Relaxed structures: Ca3Ga2As4

In Ca3Ga2As4, a fraction x of the Ca atoms was replaced by Sr. Every composition used one cell of 18 atoms with 6 of these sites, and the atoms and the lattice relaxed.

Ca3Ga2As4 (C2/c), relaxed in HSE06 (our DFT code):
{"group": "C2/c", "cell": {"a": 13.007, "b": 10.175, "c": 6.647, "beta": 91.44}, "sites": [["As", "8f", 0.112, 0.3289, 0.4788], ["As", "8f", 0.1524, 0.0899, 0.9397], ["Ca", "4e", 0, 0.1006, 0.25], ["Ca", "8f", 0.1226, 0.3741, 0.9799], ["Ga", "8f", 0.203, 0.1215, 0.5912]]}

Ca3Ga2As4 (C2/c), relaxed in vdW-DF3-opt2 (Quantum ESPRESSO):
{"group": "C2/c", "cell": {"a": 12.947, "b": 10.171, "c": 6.586, "beta": 92.14}, "sites": [["As", "8f", 0.1099, 0.3305, 0.4784], ["As", "8f", 0.151, 0.0927, 0.9426], ["Ca", "4e", 0, 0.1011, 0.25], ["Ca", "8f", 0.123, 0.3756, 0.98], ["Ga", "8f", 0.203, 0.1215, 0.5908]]}

Ca3Ga2As4 (C2/c), relaxed in PBEsol+D3 (GPAW):
{"group": "C2/c", "cell": {"a": 12.813, "b": 10.066, "c": 6.497, "beta": 92.0}, "sites": [["As", "8f", 0.1085, 0.3311, 0.4764], ["As", "8f", 0.1515, 0.0927, 0.9421], ["Ca", "4e", 0, 0.1012, 0.25], ["Ca", "8f", 0.1228, 0.375, 0.9748], ["Ga", "8f", 0.2035, 0.1233, 0.5877]]}

Ca3Ga2As4 (C2/c), relaxed in r2SCAN+D3(BJ) (our DFT code):
{"group": "C2/c", "cell": {"a": 12.889, "b": 10.101, "c": 6.575, "beta": 91.67}, "sites": [["As", "8f", 0.1115, 0.3296, 0.4789], ["As", "8f", 0.1521, 0.0909, 0.9406], ["Ca", "4e", 0, 0.101, 0.25], ["Ca", "8f", 0.1222, 0.3745, 0.9792], ["Ga", "8f", 0.2029, 0.1214, 0.5911]]}

Ca3Ga2As4 (C2/c), relaxed in HISS (our DFT code):
{"group": "C2/c", "cell": {"a": 12.972, "b": 10.142, "c": 6.644, "beta": 91.21}, "sites": [["As", "8f", 0.1132, 0.3282, 0.4794], ["As", "8f", 0.1528, 0.0888, 0.9383], ["Ca", "4e", 0, 0.1008, 0.25], ["Ca", "8f", 0.1225, 0.3735, 0.9791], ["Ga", "8f", 0.2029, 0.1212, 0.5913]]}

Ca3Ga2As4 (C2/c), relaxed in rev-vdW-DF2 (CP2K):
{"group": "C2/c", "cell": {"a": 13.031, "b": 10.244, "c": 6.645, "beta": 92.12}, "sites": [["As", "8f", 0.1101, 0.3306, 0.4786], ["As", "8f", 0.1505, 0.0926, 0.9428], ["Ca", "4e", 0, 0.1015, 0.25], ["Ca", "8f", 0.1233, 0.3756, 0.979], ["Ga", "8f", 0.2026, 0.121, 0.5919]]}

SrCa5Ga4As8 (C2), relaxed in PBEsol (our DFT code):
{"group": "C2", "cell": {"a": 13.018, "b": 10.119, "c": 6.607, "beta": 91.89}, "sites": [["As", "4c", 0.1084, 0.672, 0.7313], ["As", "4c", 0.1139, 0.3307, 0.232], ["As", "4c", 0.1537, 0.092, 0.6842], ["As", "4c", 0.1586, 0.9057, 0.1993], ["Ca", "2b", 0, 0.8979, 0.5], ["Ca", "4c", 0.1197, 0.3758, 0.7276], ["Ca", "4c", 0.1238, 0.6246, 0.2291], ["Ga", "4c", 0.2023, 0.8798, 0.8437], ["Ga", "4c", 0.208, 0.1223, 0.3391], ["Sr", "2a", 0, 0.0962, 0]]}

SrCa5Ga4As8 (C2), relaxed in r2SCAN (our DFT code):
{"group": "C2", "cell": {"a": 13.106, "b": 10.181, "c": 6.692, "beta": 91.43}, "sites": [["As", "4c", 0.1103, 0.6724, 0.7322], ["As", "4c", 0.1151, 0.3304, 0.2341], ["As", "4c", 0.1543, 0.0899, 0.6823], ["As", "4c", 0.1586, 0.9076, 0.1951], ["Ca", "2b", 0, 0.8975, 0.5], ["Ca", "4c", 0.1204, 0.3747, 0.724], ["Ca", "4c", 0.1236, 0.6257, 0.2273], ["Ga", "4c", 0.2024, 0.88, 0.8432], ["Ga", "4c", 0.2071, 0.1216, 0.3399], ["Sr", "2a", 0, 0.0981, 0]]}

SrCa5Ga4As8 (C2), relaxed in r2SCAN+D3(BJ) (our DFT code):
{"group": "C2", "cell": {"a": 13.029, "b": 10.127, "c": 6.628, "beta": 91.63}, "sites": [["As", "4c", 0.1096, 0.672, 0.7321], ["As", "4c", 0.1146, 0.3308, 0.2336], ["As", "4c", 0.1543, 0.0908, 0.6831], ["As", "4c", 0.1587, 0.9069, 0.1967], ["Ca", "2b", 0, 0.8976, 0.5], ["Ca", "4c", 0.1196, 0.375, 0.7252], ["Ca", "4c", 0.1232, 0.6254, 0.2275], ["Ga", "4c", 0.2024, 0.8799, 0.8432], ["Ga", "4c", 0.2075, 0.1218, 0.3395], ["Sr", "2a", 0, 0.0975, 0]]}

SrCa5Ga4As8 (C2), relaxed in HISS (our DFT code):
{"group": "C2", "cell": {"a": 13.094, "b": 10.165, "c": 6.701, "beta": 91.16}, "sites": [["As", "4c", 0.1115, 0.6733, 0.7329], ["As", "4c", 0.1159, 0.3292, 0.2348], ["As", "4c", 0.1547, 0.0885, 0.6815], ["As", "4c", 0.1588, 0.9092, 0.193], ["Ca", "2b", 0, 0.8977, 0.5], ["Ca", "4c", 0.1206, 0.374, 0.7216], ["Ca", "4c", 0.1235, 0.6263, 0.2254], ["Ga", "4c", 0.2025, 0.88, 0.843], ["Ga", "4c", 0.2069, 0.1214, 0.3401], ["Sr", "2a", 0, 0.0985, 0]]}

Sr3Ca3Ga4As8 (C2), relaxed in PBEsol (our DFT code):
{"group": "C2", "cell": {"a": 13.153, "b": 10.281, "c": 6.664, "beta": 91.27}, "sites": [["As", "4c", 0.1118, 0.3263, 0.2221], ["As", "4c", 0.114, 0.6725, 0.7323], ["As", "4c", 0.1485, 0.9116, 0.177], ["As", "4c", 0.1598, 0.0887, 0.6942], ["Ca", "2a", 0, 0.1023, 0], ["Ca", "4c", 0.1219, 0.6275, 0.2195], ["Ga", "4c", 0.202, 0.1197, 0.3386], ["Ga", "4c", 0.2059, 0.8764, 0.8361], ["Sr", "2b", 0, 0.9028, 0.5], ["Sr", "4c", 0.1241, 0.3748, 0.7193]]}

Sr3Ca3Ga4As8 (C2), relaxed in r2SCAN (our DFT code):
{"group": "C2", "cell": {"a": 13.25, "b": 10.349, "c": 6.751, "beta": 90.83}, "sites": [["As", "4c", 0.1138, 0.3256, 0.2232], ["As", "4c", 0.1152, 0.6731, 0.7353], ["As", "4c", 0.1494, 0.9136, 0.1758], ["As", "4c", 0.1601, 0.0869, 0.6901], ["Ca", "2a", 0, 0.102, 0], ["Ca", "4c", 0.1228, 0.6285, 0.2152], ["Ga", "4c", 0.2022, 0.1194, 0.3381], ["Ga", "4c", 0.2051, 0.8774, 0.8372], ["Sr", "2b", 0, 0.901, 0.5], ["Sr", "4c", 0.1235, 0.374, 0.7185]]}

Sr3Ca3Ga4As8 (C2), relaxed in vdW-DF3-opt2 (Quantum ESPRESSO):
{"group": "C2", "cell": {"a": 13.228, "b": 10.365, "c": 6.695, "beta": 91.55}, "sites": [["As", "4c", 0.1114, 0.3272, 0.2229], ["As", "4c", 0.1134, 0.6718, 0.7329], ["As", "4c", 0.1476, 0.9108, 0.1775], ["As", "4c", 0.1593, 0.0894, 0.6959], ["Ca", "2a", 0, 0.103, 0], ["Ca", "4c", 0.1218, 0.6273, 0.2201], ["Ga", "4c", 0.2018, 0.1192, 0.3395], ["Ga", "4c", 0.2058, 0.8765, 0.8363], ["Sr", "2b", 0, 0.9024, 0.5], ["Sr", "4c", 0.1242, 0.3751, 0.7199]]}

Sr3Ca3Ga4As8 (C2), relaxed in PBEsol+D3 (GPAW):
{"group": "C2", "cell": {"a": 13.073, "b": 10.244, "c": 6.611, "beta": 91.31}, "sites": [["As", "4c", 0.1097, 0.3272, 0.2199], ["As", "4c", 0.1121, 0.6712, 0.7304], ["As", "4c", 0.1479, 0.9109, 0.1762], ["As", "4c", 0.1602, 0.0895, 0.6947], ["Ca", "2a", 0, 0.1033, 0], ["Ca", "4c", 0.121, 0.6276, 0.2155], ["Ga", "4c", 0.202, 0.1208, 0.3354], ["Ga", "4c", 0.2062, 0.875, 0.8329], ["Sr", "2b", 0, 0.903, 0.5], ["Sr", "4c", 0.1245, 0.3746, 0.7149]]}

Sr3Ca3Ga4As8 (C2), relaxed in r2SCAN+D3(BJ) (our DFT code):
{"group": "C2", "cell": {"a": 13.173, "b": 10.294, "c": 6.689, "beta": 91.01}, "sites": [["As", "4c", 0.1131, 0.3261, 0.2229], ["As", "4c", 0.1147, 0.6727, 0.7343], ["As", "4c", 0.1492, 0.9128, 0.1763], ["As", "4c", 0.1601, 0.0876, 0.6916], ["Ca", "2a", 0, 0.1023, 0], ["Ca", "4c", 0.1219, 0.6282, 0.2174], ["Ga", "4c", 0.2022, 0.1194, 0.3381], ["Ga", "4c", 0.2053, 0.8771, 0.8367], ["Sr", "2b", 0, 0.9015, 0.5], ["Sr", "4c", 0.1233, 0.3742, 0.7186]]}

Sr3Ca3Ga4As8 (C2), relaxed in HISS (our DFT code):
{"group": "C2", "cell": {"a": 13.236, "b": 10.325, "c": 6.749, "beta": 90.62}, "sites": [["As", "4c", 0.1148, 0.3246, 0.224], ["As", "4c", 0.1161, 0.6738, 0.736], ["As", "4c", 0.1502, 0.9148, 0.1754], ["As", "4c", 0.1602, 0.086, 0.6883], ["Ca", "2a", 0, 0.1016, 0], ["Ca", "4c", 0.123, 0.6292, 0.2139], ["Ga", "4c", 0.2025, 0.1193, 0.3379], ["Ga", "4c", 0.205, 0.8777, 0.8373], ["Sr", "2b", 0, 0.9007, 0.5], ["Sr", "4c", 0.1233, 0.3735, 0.7184]]}

Sr3Ca3Ga4As8 (C2), relaxed in rev-vdW-DF2 (CP2K):
{"group": "C2", "cell": {"a": 13.319, "b": 10.46, "c": 6.74, "beta": 91.26}, "sites": [["As", "4c", 0.1113, 0.3279, 0.2204], ["As", "4c", 0.113, 0.6711, 0.7318], ["As", "4c", 0.1468, 0.9108, 0.1727], ["As", "4c", 0.1588, 0.0896, 0.6903], ["Ca", "2a", 0, 0.1035, 0], ["Ca", "4c", 0.1228, 0.6273, 0.2171], ["Ga", "4c", 0.2011, 0.1187, 0.3316], ["Ga", "4c", 0.2046, 0.8771, 0.8298], ["Sr", "2b", 0, 0.9016, 0.5], ["Sr", "4c", 0.1254, 0.375, 0.7176]]}

Sr5CaGa4As8 (C2), relaxed in PBEsol (our DFT code):
{"group": "C2", "cell": {"a": 13.301, "b": 10.421, "c": 6.709, "beta": 90.63}, "sites": [["As", "4c", 0.1122, 0.324, 0.2219], ["As", "4c", 0.1177, 0.6736, 0.7229], ["As", "4c", 0.1498, 0.9165, 0.1739], ["As", "4c", 0.1542, 0.0861, 0.6881], ["Ca", "2a", 0, 0.102, 0], ["Ga", "4c", 0.1997, 0.1209, 0.3358], ["Ga", "4c", 0.2054, 0.8774, 0.8319], ["Sr", "2b", 0, 0.9017, 0.5], ["Sr", "4c", 0.122, 0.6269, 0.2164], ["Sr", "4c", 0.126, 0.3727, 0.7175]]}

Sr5CaGa4As8 (C2), relaxed in r2SCAN (our DFT code):
{"group": "C2", "cell": {"a": 13.414, "b": 10.496, "c": 6.787, "beta": 90.25}, "sites": [["As", "4c", 0.1143, 0.3233, 0.2234], ["As", "4c", 0.1191, 0.6744, 0.7249], ["As", "4c", 0.1507, 0.9182, 0.1725], ["As", "4c", 0.1546, 0.0846, 0.6848], ["Ca", "2a", 0, 0.1013, 0], ["Ga", "4c", 0.2, 0.1205, 0.3356], ["Ga", "4c", 0.2048, 0.8784, 0.8327], ["Sr", "2b", 0, 0.9009, 0.5], ["Sr", "4c", 0.1224, 0.6277, 0.2159], ["Sr", "4c", 0.1255, 0.3719, 0.7178]]}

Sr5CaGa4As8 (C2), relaxed in r2SCAN+D3(BJ) (our DFT code):
{"group": "C2", "cell": {"a": 13.329, "b": 10.44, "c": 6.732, "beta": 90.4}, "sites": [["As", "4c", 0.1135, 0.3237, 0.223], ["As", "4c", 0.1186, 0.6739, 0.7244], ["As", "4c", 0.1505, 0.9176, 0.173], ["As", "4c", 0.1544, 0.0852, 0.6858], ["Ca", "2a", 0, 0.1018, 0], ["Ga", "4c", 0.1998, 0.1205, 0.3355], ["Ga", "4c", 0.205, 0.8782, 0.8323], ["Sr", "2b", 0, 0.9008, 0.5], ["Sr", "4c", 0.1218, 0.6274, 0.2162], ["Sr", "4c", 0.1252, 0.3722, 0.7176]]}

Sr5CaGa4As8 (C2), relaxed in HISS (our DFT code):
{"group": "C2", "cell": {"a": 13.398, "b": 10.463, "c": 6.776, "beta": 90.11}, "sites": [["As", "4c", 0.1154, 0.3228, 0.2244], ["As", "4c", 0.1198, 0.6751, 0.7256], ["As", "4c", 0.1516, 0.9188, 0.1726], ["As", "4c", 0.1552, 0.0837, 0.6836], ["Ca", "2a", 0, 0.1008, 0], ["Ga", "4c", 0.2004, 0.1203, 0.3355], ["Ga", "4c", 0.2047, 0.8786, 0.8329], ["Sr", "2b", 0, 0.901, 0.5], ["Sr", "4c", 0.1224, 0.6282, 0.2161], ["Sr", "4c", 0.1252, 0.3714, 0.7182]]}

Sr3Ga2As4 (C2/c), relaxed in HISS (our DFT code):
{"group": "C2/c", "cell": {"a": 13.527, "b": 10.486, "c": 6.826, "beta": 90.03}, "sites": [["As", "8f", 0.1184, 0.3239, 0.478], ["As", "8f", 0.1568, 0.0835, 0.9266], ["Ga", "8f", 0.2037, 0.1203, 0.5834], ["Sr", "4e", 0, 0.1003, 0.25], ["Sr", "8f", 0.1237, 0.3721, 0.9646]]}
